Relaxed structures: Ca2Cu3Zn

In Ca2Cu3Zn, one Ca atom in 12 (next to 10 Cu and 2 Zn) was replaced by Zr or La. All runs used one cell of 36 atoms, in which the atoms and the lattice relaxed.

Ca2Cu3Zn (Fmmm), relaxed in r2SCAN:
{"group": "Fmmm", "cell": {"a": 7.835, "b": 8.41, "c": 14.553}, "sites": [["Ca", "8f", 0.25, 0.25, 0.25], ["Ca", "8g", 0.2472, 0, 0], ["Cu", "8i", 0, 0, 0.1655], ["Cu", "16m", 0, 0.2482, 0.0827], ["Zn", "8i", 0, 0, 0.3333]]}

Zr substituting for Ca (next to 10 Cu and 2 Zn) in Ca2Cu3Zn (Fmmm), 1 in 12, relaxed in r2SCAN:
{"group": "Fmm2", "cell": {"a": 8.403, "b": 14.591, "c": 22.924}, "sites": [["Ca", "4a", 0, 0, 0.2477], ["Ca", "4a", 0, 0, 0.4174], ["Ca", "4a", 0, 0, 0.5838], ["Ca", "4a", 0, 0, 0.747], ["Ca", "4a", 0, 0, 0.9216], ["Ca", "8b", 0.25, 0.25, 0.083], ["Ca", "8b", 0.25, 0.25, 0.2481], ["Ca", "8b", 0.25, 0.25, 0.4183], ["Cu", "8c", 0, 0.1631, 0.0083], ["Cu", "8c", 0, 0.1655, 0.3334], ["Cu", "8c", 0, 0.1661, 0.6665], ["Cu", "16e", 0.2453, 0.0816, 0.0081], ["Cu", "16e", 0.248, 0.0825, 0.3332], ["Cu", "16e", 0.2483, 0.0817, 0.1584], ["Zn", "8c", 0, 0.1644, 0.1596], ["Zn", "8c", 0, 0.1661, 0.8335], ["Zn", "8c", 0, 0.1668, 0.5002], ["Zr", "4a", 0, 0, 0.082]]}

Zr substituting for Ca (next to 10 Cu and 2 Zn) in Ca2Cu3Zn (Fmmm), 1 in 12, relaxed in PBEsol:
{"group": "Fmm2", "cell": {"a": 8.401, "b": 14.597, "c": 22.206}, "sites": [["Ca", "4a", 0, 0, 0.2475], ["Ca", "4a", 0, 0, 0.4176], ["Ca", "4a", 0, 0, 0.5837], ["Ca", "4a", 0, 0, 0.7467], ["Ca", "4a", 0, 0, 0.9215], ["Ca", "8b", 0.25, 0.25, 0.083], ["Ca", "8b", 0.25, 0.25, 0.2479], ["Ca", "8b", 0.25, 0.25, 0.4185], ["Cu", "8c", 0, 0.1634, 0.0087], ["Cu", "8c", 0, 0.1657, 0.3335], ["Cu", "8c", 0, 0.1661, 0.6661], ["Cu", "16e", 0.2454, 0.0816, 0.0091], ["Cu", "16e", 0.2479, 0.0817, 0.1575], ["Cu", "16e", 0.2482, 0.0826, 0.3332], ["Zn", "8c", 0, 0.1648, 0.1592], ["Zn", "8c", 0, 0.1662, 0.8332], ["Zn", "8c", 0, 0.1666, 0.5006], ["Zr", "4a", 0, 0, 0.0822]]}

La substituting for Ca (next to 10 Cu and 2 Zn) in Ca2Cu3Zn (Fmmm), 1 in 12, relaxed in r2SCAN:
{"group": "Fmm2", "cell": {"a": 8.412, "b": 14.579, "c": 23.652}, "sites": [["Ca", "4a", 0, 0, 0.2519], ["Ca", "4a", 0, 0, 0.4153], ["Ca", "4a", 0, 0, 0.5843], ["Ca", "4a", 0, 0, 0.7494], ["Ca", "4a", 0, 0, 0.9163], ["Ca", "8b", 0.25, 0.25, 0.0834], ["Ca", "8b", 0.25, 0.25, 0.2507], ["Ca", "8b", 0.25, 0.25, 0.4162], ["Cu", "8c", 0, 0.1647, 0.6679], ["Cu", "8c", 0, 0.1655, 0.3336], ["Cu", "8c", 0, 0.1661, 0.9994], ["Cu", "16e", 0.2482, 0.0827, 0.3333], ["Cu", "16e", 0.2486, 0.083, 0.667], ["Cu", "16e", 0.2489, 0.083, 0.9992], ["La", "4a", 0, 0, 0.0821], ["Zn", "8c", 0, 0.1666, 0.4994], ["Zn", "8c", 0, 0.1667, 0.8329], ["Zn", "8c", 0, 0.1688, 0.1679]]}

La substituting for Ca (next to 10 Cu and 2 Zn) in Ca2Cu3Zn (Fmmm), 1 in 12, relaxed in PBEsol:
{"group": "Fmm2", "cell": {"a": 8.386, "b": 14.54, "c": 23.063}, "sites": [["Ca", "4a", 0, 0, 0.2518], ["Ca", "4a", 0, 0, 0.4153], ["Ca", "4a", 0, 0, 0.5844], ["Ca", "4a", 0, 0, 0.7492], ["Ca", "4a", 0, 0, 0.9163], ["Ca", "8b", 0.25, 0.25, 0.0835], ["Ca", "8b", 0.25, 0.25, 0.2506], ["Ca", "8b", 0.25, 0.25, 0.4162], ["Cu", "8c", 0, 0.1648, 0.6678], ["Cu", "8c", 0, 0.1657, 0.3337], ["Cu", "8c", 0, 0.1661, 0.9995], ["Cu", "16e", 0.2483, 0.0828, 0.3333], ["Cu", "16e", 0.2489, 0.083, 0.9993], ["Cu", "16e", 0.249, 0.083, 0.6669], ["La", "4a", 0, 0, 0.0821], ["Zn", "8c", 0, 0.1665, 0.4995], ["Zn", "8c", 0, 0.1666, 0.8328], ["Zn", "8c", 0, 0.1686, 0.1679]]}
